Relaxed structures: IrPt

Films of IrPt with (100) faces were cut to different thicknesses. Each has the bulk's composition, and bare surfaces. Indices refer to the conventional cell of the ordered crystal (P4/nmm). On the cubic axes of the simpler crystal in which Ir and Pt aren't told apart, (100) is of the type {110}. The in-plane lattice was held at the bulk's, and all atoms relaxed.

IrPt (P4/nmm), relaxed in r2SCAN:
{"group": "P4/nmm", "origin": 2, "cell": {"a": 2.742, "c": 7.854}, "sites": [["Ir", "2c", 0.25, 0.25, 0.8849], ["Pt", "2c", 0.25, 0.25, 0.3671]]}

IrPt (P4/nmm), relaxed in r2SCAN+SOC:
{"group": "P4/nmm", "origin": 2, "cell": {"a": 2.744, "c": 7.85}, "sites": [["Ir", "2c", 0.25, 0.25, 0.8845], ["Pt", "2c", 0.25, 0.25, 0.3676]]}

The (100) surface of IrPt (P4/nmm), 5.5 Å film, relaxed in r2SCAN:
8
Lattice="2.7421 0 0 0 7.853 0 0 0 17.0963" pbc="T T F"
Pt 0 3.124 6.598
Pt 1.371 5.35 6.791
Ir 0 7.634 6.922
Ir 1.371 1.559 8.093
Ir 0 6.294 9.003
Ir 1.371 0.219 10.174
Pt 0 2.503 10.306
Pt 1.371 4.729 10.499

The (100) surface of IrPt (P4/nmm), 5.5 Å film, relaxed in PBEsol:
8
Lattice="2.7309 0 0 0 7.8068 0 0 0 17.0963" pbc="T T F"
Pt 0 3.114 6.631
Pt 1.365 5.337 6.764
Ir 0 7.63 6.913
Ir 1.365 1.563 8.138
Ir 0 6.244 8.958
Ir 1.365 0.177 10.183
Pt 0 2.47 10.332
Pt 1.365 4.693 10.465

The (100) surface of IrPt (P4/nmm), 5.5 Å film, relaxed in r2SCAN+SOC:
8
Lattice="2.7437 0 0 0 7.8502 0 0 0 17.0963" pbc="T T F"
Pt 0 3.147 6.627
Pt 1.372 5.38 6.749
Ir 0 7.676 6.904
Ir 1.372 1.576 8.131
Ir 0 6.274 8.965
Ir 1.372 0.175 10.192
Pt 0 2.47 10.348
Pt 1.372 4.703 10.47

The (100) surface of IrPt (P4/nmm), 6.8 Å film, relaxed in r2SCAN:
10
Lattice="2.7421 0 0 0 7.853 0 0 0 18.4617" pbc="T T F"
Pt 0 2.845 6.604
Ir 0 6.95 6.648
Pt 1.371 4.953 7.705
Ir 1.371 0.928 7.834
Pt 0 2.964 9.231
Ir 0 6.925 9.231
Ir 1.371 0.928 10.628
Pt 1.371 4.953 10.756
Ir 0 6.95 11.814
Pt 0 2.845 11.858

The (100) surface of IrPt (P4/nmm), 6.8 Å film, relaxed in PBEsol:
10
Lattice="2.7309 0 0 0 7.8068 0 0 0 18.4617" pbc="T T F"
Pt 0 2.832 6.602
Ir 0 6.911 6.654
Pt 1.365 4.92 7.728
Ir 1.365 0.929 7.847
Pt 0 2.944 9.231
Ir 0 6.872 9.231
Ir 1.365 0.929 10.614
Pt 1.365 4.92 10.734
Ir 0 6.911 11.808
Pt 0 2.832 11.86

The (100) surface of IrPt (P4/nmm), 6.8 Å film, relaxed in r2SCAN+SOC:
10
Lattice="2.7437 0 0 0 7.8502 0 0 0 18.4617" pbc="T T F"
Pt 0 2.848 6.598
Ir 0 6.946 6.645
Pt 1.372 4.947 7.704
Ir 1.372 0.931 7.829
Pt 0 2.963 9.231
Ir 0 6.922 9.231
Ir 1.372 0.931 10.633
Pt 1.372 4.947 10.757
Ir 0 6.946 11.817
Pt 0 2.848 11.864

The (100) surface of IrPt (P4/nmm), 8.2 Å film, relaxed in r2SCAN:
12
Lattice="2.7421 0 0 0 7.853 0 0 0 19.8271" pbc="T T F"
Pt 0 2.824 6.57
Ir 0 6.97 6.651
Pt 1.371 4.928 7.657
Ir 1.371 0.954 7.876
Ir 0 6.927 9.229
Pt 0 2.91 9.288
Pt 1.371 4.943 10.539
Ir 1.371 0.926 10.598
Ir 0 6.899 11.951
Pt 0 2.925 12.17
Ir 1.371 0.883 13.176
Pt 1.371 5.029 13.257

The (100) surface of IrPt (P4/nmm), 8.2 Å film, relaxed in PBEsol:
12
Lattice="2.7309 0 0 0 7.8068 0 0 0 19.8271" pbc="T T F"
Pt 0 2.818 6.59
Ir 0 6.927 6.654
Pt 1.365 4.908 7.7
Ir 1.365 0.946 7.884
Ir 0 6.879 9.238
Pt 0 2.898 9.281
Pt 1.365 4.909 10.546
Ir 1.365 0.928 10.589
Ir 0 6.861 11.943
Pt 0 2.899 12.127
Ir 1.365 0.879 13.173
Pt 1.365 4.988 13.237

The (100) surface of IrPt (P4/nmm), 8.2 Å film, relaxed in r2SCAN+SOC:
12
Lattice="2.7437 0 0 0 7.8502 0 0 0 19.8271" pbc="T T F"
Pt 0 2.831 6.57
Ir 0 6.958 6.648
Pt 1.372 4.919 7.667
Ir 1.372 0.952 7.861
Ir 0 6.925 9.233
Pt 0 2.909 9.287
Pt 1.372 4.941 10.54
Ir 1.372 0.926 10.594
Ir 0 6.898 11.967
Pt 0 2.931 12.16
Ir 1.372 0.892 13.179
Pt 1.372 5.02 13.258

The (100) surface of IrPt (P4/nmm), 9.6 Å film, relaxed in r2SCAN:
14
Lattice="2.7421 0 0 0 7.853 0 0 0 21.1925" pbc="T T F"
Pt 0 2.833 6.618
Ir 0 6.978 6.626
Pt 1.371 4.961 7.645
Ir 1.371 0.918 7.866
Pt 0 2.931 9.265
Ir 0 6.921 9.256
Ir 1.371 0.9 10.596
Pt 1.371 4.967 10.596
Pt 0 2.931 11.927
Ir 0 6.921 11.936
Ir 1.371 0.918 13.327
Pt 1.371 4.961 13.548
Pt 0 2.833 14.574
Ir 0 6.978 14.567

The (100) surface of IrPt (P4/nmm), 9.6 Å film, relaxed in PBEsol:
14
Lattice="2.7309 0 0 0 7.8068 0 0 0 21.1925" pbc="T T F"
Pt 0 2.825 6.627
Ir 0 6.929 6.638
Pt 1.365 4.929 7.693
Ir 1.365 0.917 7.872
Pt 0 2.913 9.267
Ir 0 6.876 9.26
Ir 1.365 0.902 10.596
Pt 1.365 4.932 10.596
Pt 0 2.913 11.925
Ir 0 6.876 11.932
Ir 1.365 0.917 13.32
Pt 1.365 4.929 13.499
Pt 0 2.825 14.566
Ir 0 6.929 14.555

The (100) surface of IrPt (P4/nmm), 9.6 Å film, relaxed in r2SCAN+SOC:
14
Lattice="2.7437 0 0 0 7.8502 0 0 0 21.1925" pbc="T T F"
Pt 0 2.836 6.606
Ir 0 6.965 6.625
Pt 1.372 4.95 7.648
Ir 1.372 0.922 7.853
Pt 0 2.931 9.261
Ir 0 6.921 9.254
Ir 1.372 0.912 10.596
Pt 1.372 4.968 10.596
Pt 0 2.931 11.931
Ir 0 6.921 11.938
Ir 1.372 0.922 13.339
Pt 1.372 4.95 13.544
Pt 0 2.836 14.586
Ir 0 6.965 14.568
